Crystal record: Ta2WC3 (I4/mmm)

Ta2WC3 was derived from Ta2MoC3 (I4/mmm; itself made from TaC by substitution) by replacing Mo by W.

PBE: plane-wave DFT (GPAW), gave the structure
PET-OMat-S: machine-learned potential, relaxed for itself

Computing times, on virtual CPUs of a shared server
Method | k-points | One run
PBE (GPAW) | 11×11×11 | 5.1 min on 2 CPUs
PET-OMat-S | n/a | under 1 s on 1 CPU
One run is the wall time to compute the 6-atom cell from scratch, at fixed geometry with those k-points, plus any analysis of its bands, orbitals and charges, which differs between methods.

A machine-learned potential finds that this structure, once disturbed, distorts and gains at least 5 meV per atom. The density of states is a broadened average over interpolated bands, and can be 20% or more from the value at the Fermi level itself. The formation energy's elemental references include diamond-cubic C.

The crystal is tetragonal (I4/mmm). Its primitive cell in extended XYZ format, in Å:
6
Lattice="0 0 3.1404 -3.1404 0 0 1.5702 -6.6713 1.5702" pbc="T T T"
C 0 0 0
C 0 -4.45 3.14
C -1.57 -2.221 1.57
W -1.57 0 1.57
Ta 0 -2.199 3.14
Ta -1.57 -4.473 1.57

Formation energy (eV/atom): PBE gives −0.365, PET-OMat-S gives −0.327
Volume per atom (Å³): PBE gives 10.97, PET-OMat-S gives 10.98
Bulk modulus (GPa): PET-OMat-S gives 325
Density of states at E_F (states/eV per atom): PBE gives 0.38

It has no band gap in PBE, and the states at the Fermi level are mainly Ta d and W d.

At 0 K, PET-OMat-S finds it unstable, with imaginary vibration in a supercell of 24 atoms (down to 117i cm⁻¹).